Relaxed structures: Hf2FeIr2NiAl2

In Hf2FeIr2NiAl2, every Fe atom was replaced by Mn or Co. Each began in the structure of Hf2FeIr2NiAl2, and the atoms and the lattice relaxed within its symmetry.

Hf2FeIr2NiAl2 (P-4m2), spin-polarized, relaxed in PBEsol:
{"group": "P-4m2", "cell": {"a": 4.327, "c": 6.198}, "sites": [["Al", "2g", 0, 0.5, 0.7505], ["Fe", "1a", 0, 0, 0], ["Hf", "2g", 0, 0.5, 0.2495], ["Ir", "1b", 0.5, 0.5, 0], ["Ir", "1d", 0, 0, 0.5], ["Ni", "1c", 0.5, 0.5, 0.5]]}

Hf2MnIr2NiAl2 (P-4m2), relaxed in HSE06:
{"group": "P-4m2", "cell": {"a": 4.359, "c": 6.211}, "sites": [["Al", "2g", 0, 0.5, 0.762], ["Hf", "2g", 0, 0.5, 0.2475], ["Ir", "1b", 0.5, 0.5, 0], ["Ir", "1d", 0, 0, 0.5], ["Mn", "1a", 0, 0, 0], ["Ni", "1c", 0.5, 0.5, 0.5]]}
